Relaxed structures: AlSeI

In AlSeI, one I atom in 12 was replaced by S, Cl or Te. All runs used one cell of 36 atoms, in which the atoms and the lattice relaxed.

S substituting for I in AlSeI (C2/m), 1 in 12, spin-polarized, relaxed in r2SCAN+D3(BJ):
36
Lattice="5.4066 -5.7445 5.9793 -5.4066 -5.7445 -5.9793 9.4262 -5.7445 -7.8888" pbc="T T T"
S 4.823 -11.489 -12.3
I 0.888 -7.653 -8.847
Se 4.573 -9.564 -8.396
Al 6.939 -13.433 -7.804
Al 6.939 -9.545 -7.804
Al 8.242 -5.744 -7.296
Al 4.66 -7.486 -7.067
Al 4.631 -11.489 -6.923
Al -0.683 -7.633 -6.928
Se 6.998 -15.335 -6.319
Se 7.01 -11.489 -6.336
Se 6.998 -7.643 -6.319
Al -3.158 -5.744 -6.038
I 10.441 -13.46 -5.924
I 10.441 -9.518 -5.924
Se -0.548 -9.566 -5.454
Se -0.732 -5.744 -5.403
I 3.112 -7.649 -5.056
I 3.023 -11.489 -5.002
I 6.295 -9.58 -2.868
I 6.399 -5.744 -2.87
Se 9.727 -11.489 -2.582
Se 9.98 -7.669 -2.417
I -1.02 -7.657 -1.936
I -1.02 -3.832 -1.936
Se 2.367 -9.555 -1.564
Se 2.367 -1.934 -1.564
Se 2.422 -5.744 -1.53
Al 10.067 -9.747 -1.088
Al 4.802 -5.744 -0.96
Al 4.723 -9.601 -0.949
Al 2.461 -7.668 -0.036
Al 2.461 -3.821 -0.036
Se 4.858 -7.668 0.525
I 8.519 -9.584 0.923
I 4.258 -5.744 4.048

S substituting for I in AlSeI (C2/m), 1 in 12, spin-polarized, relaxed in rVV10:
36
Lattice="5.3256 -5.81 5.8138 -5.3256 -5.81 -5.8138 9.5483 -5.81 -7.9086" pbc="T T T"
S 5.063 -11.62 -12.097
I 1.022 -7.747 -8.783
Se 4.658 -9.672 -8.4
Al 7.064 -13.585 -7.802
Al 7.064 -9.655 -7.802
Al 8.371 -5.81 -7.261
Al 4.738 -7.574 -7.032
Al 4.701 -11.62 -6.894
Al -0.552 -7.721 -6.821
Se 7.115 -15.498 -6.266
Se 7.122 -11.62 -6.301
Se 7.115 -7.742 -6.266
I 10.526 -13.602 -5.955
I 10.526 -9.638 -5.955
Al -3.059 -5.81 -5.867
Se -0.432 -9.678 -5.313
Se -0.584 -5.81 -5.265
I 3.156 -7.737 -4.997
I 3.077 -11.62 -4.938
I 6.348 -9.683 -2.969
I 6.462 -5.81 -2.963
Se 9.739 -11.62 -2.743
Se 9.983 -7.758 -2.586
I -1.004 -7.742 -1.949
I -1.004 -3.878 -1.949
Se 2.37 -9.677 -1.611
Se 2.428 -5.81 -1.6
Se 2.37 -1.943 -1.611
Al 10.063 -9.855 -1.219
Al 4.774 -9.709 -1.007
Al 4.849 -5.81 -1.019
Al 2.457 -7.754 -0.073
Al 2.457 -3.866 -0.073
Se 4.894 -7.752 0.501
I 8.481 -9.693 0.816
I 4.189 -5.81 3.902

Cl substituting for I in AlSeI (C2/m), 1 in 12, relaxed in r2SCAN+D3(BJ):
36
Lattice="5.4879 -5.8448 6.0006 -5.4879 -5.8448 -6.0006 9.3623 -5.8448 -7.7264" pbc="T T T"
Cl 5.058 -11.69 -12.061
I 0.925 -7.792 -8.828
Se 4.424 -9.748 -8.284
Al 6.816 -13.636 -7.765
Al 6.816 -9.743 -7.765
Al -0.628 -7.79 -6.901
Al 4.496 -11.69 -6.801
Al 4.496 -7.793 -6.814
Se 6.894 -15.594 -6.299
Se 6.893 -11.69 -6.287
Se 6.894 -7.786 -6.299
Al -2.963 -5.845 -5.947
I 10.357 -13.72 -5.725
I 10.357 -9.659 -5.725
Se -0.552 -9.739 -5.425
Se -0.571 -5.845 -5.42
I 2.944 -11.69 -4.874
I 2.948 -7.793 -4.882
I 6.413 -9.742 -2.828
I 6.398 -5.845 -2.83
Se 9.902 -11.69 -2.292
Se 9.912 -7.786 -2.283
I -1.02 -7.788 -1.986
I -1.02 -3.901 -1.986
Al 12.294 -11.69 -1.782
Se 2.468 -9.742 -1.42
Se 2.454 -5.845 -1.393
Se 2.468 -1.947 -1.42
Al 4.86 -9.744 -0.9
Al 4.855 -5.845 -0.897
Al 9.984 -9.742 -0.813
Al 2.541 -7.804 0.067
Al 2.541 -3.885 0.067
Se 4.936 -7.795 0.576
I 8.436 -9.742 1.119
I 4.493 -5.845 4.026

Cl substituting for I in AlSeI (C2/m), 1 in 12, relaxed in rVV10:
36
Lattice="5.3974 -5.9099 5.8355 -5.3974 -5.9099 -5.8355 9.4643 -5.9099 -7.7484" pbc="T T T"
Cl 5.212 -11.82 -11.909
I 1.06 -7.879 -8.756
Se 4.508 -9.858 -8.281
Al 6.942 -13.787 -7.755
Al 6.942 -9.852 -7.755
Al 4.57 -11.82 -6.764
Al -0.512 -7.875 -6.795
Al 4.571 -7.88 -6.777
Se 7.011 -15.766 -6.255
Se 7.011 -7.873 -6.255
Se 7.008 -11.82 -6.243
I 10.417 -13.869 -5.751
I 10.417 -9.77 -5.751
Al -2.899 -5.91 -5.798
Se -0.441 -9.849 -5.29
Se -0.462 -5.91 -5.279
I 2.997 -11.82 -4.804
I 3.003 -7.88 -4.813
I 6.457 -9.851 -2.921
I 6.454 -5.91 -2.925
Se 9.896 -11.82 -2.453
Se 9.906 -7.871 -2.446
I -0.982 -7.873 -1.989
I -0.982 -3.946 -1.989
Al 12.328 -11.82 -1.934
Se 2.45 -9.855 -1.477
Se 2.444 -5.91 -1.465
Se 2.45 -1.965 -1.477
Al 4.886 -9.854 -0.959
Al 4.886 -5.91 -0.963
Al 9.968 -9.85 -0.942
Al 2.52 -7.889 0.033
Al 2.52 -3.931 0.033
Se 4.956 -7.881 0.545
I 8.401 -9.85 1.023
I 4.444 -5.91 3.864

Te substituting for I in AlSeI (C2/m), 1 in 12, spin-polarized, relaxed in r2SCAN+D3(BJ):
36
Lattice="5.543 -5.8306 6.0604 -5.543 -5.8306 -6.0604 9.3665 -5.8306 -7.7203" pbc="T T T"
Te 4.731 -11.661 -11.754
I 0.91 -7.775 -8.892
Se 4.39 -9.718 -8.304
Al 6.784 -13.605 -7.795
Al 6.784 -9.717 -7.795
Al -0.645 -7.758 -6.966
Al 4.472 -11.661 -6.826
Al 4.466 -7.771 -6.825
Se 6.859 -15.539 -6.303
Se 6.87 -11.661 -6.315
Se 6.859 -7.783 -6.303
Al -3 -5.831 -5.951
I 10.388 -13.759 -5.727
I 10.388 -9.563 -5.727
Se -0.577 -9.71 -5.483
Se -0.567 -5.831 -5.483
I 2.922 -11.661 -4.898
I 2.918 -7.773 -4.893
I 6.453 -9.717 -2.832
I 6.413 -5.831 -2.834
Se 9.961 -11.661 -2.244
Se 9.933 -7.774 -2.243
I -1.006 -7.774 -1.983
I -1.006 -3.887 -1.983
Al 12.368 -11.661 -1.712
Se 2.508 -9.731 -1.429
Se 2.47 -5.831 -1.381
Se 2.508 -1.93 -1.429
Al 4.898 -9.734 -0.905
Al 4.881 -5.831 -0.892
Al 10.009 -9.721 -0.764
Al 2.584 -7.806 0.048
Al 2.584 -3.856 0.048
Se 4.966 -7.781 0.577
I 8.461 -9.719 1.168
I 4.467 -5.831 4.012

Te substituting for I in AlSeI (C2/m), 1 in 12, spin-polarized, relaxed in rVV10:
36
Lattice="5.4479 -5.8949 5.893 -5.4479 -5.8949 -5.893 9.4738 -5.8949 -7.7522" pbc="T T T"
Te 4.877 -11.79 -11.616
I 1.048 -7.859 -8.822
Se 4.477 -9.825 -8.301
Al 6.913 -13.755 -7.794
Al 6.913 -9.825 -7.794
Al -0.527 -7.84 -6.864
Al 4.554 -11.79 -6.791
Al 4.546 -7.855 -6.79
Se 6.982 -15.707 -6.264
Se 6.997 -11.79 -6.281
Se 6.982 -7.873 -6.264
I 10.457 -13.908 -5.763
I 10.457 -9.672 -5.763
Al -2.939 -5.895 -5.804
Se -0.462 -9.818 -5.352
Se -0.457 -5.895 -5.344
I 2.985 -11.79 -4.831
I 2.98 -7.858 -4.824
I 6.496 -9.826 -2.929
I 6.468 -5.895 -2.932
Se 9.967 -11.79 -2.41
Se 9.925 -7.859 -2.408
I -0.967 -7.86 -1.985
I -0.967 -3.93 -1.985
Al 12.421 -11.79 -1.865
Se 2.489 -9.841 -1.495
Se 2.457 -5.895 -1.458
Se 2.489 -1.949 -1.495
Al 4.92 -9.845 -0.971
Al 4.911 -5.895 -0.962
Al 9.994 -9.83 -0.897
Al 2.563 -7.89 0.005
Al 2.563 -3.9 0.005
Se 4.986 -7.867 0.541
I 8.428 -9.827 1.069
I 4.408 -5.895 3.839
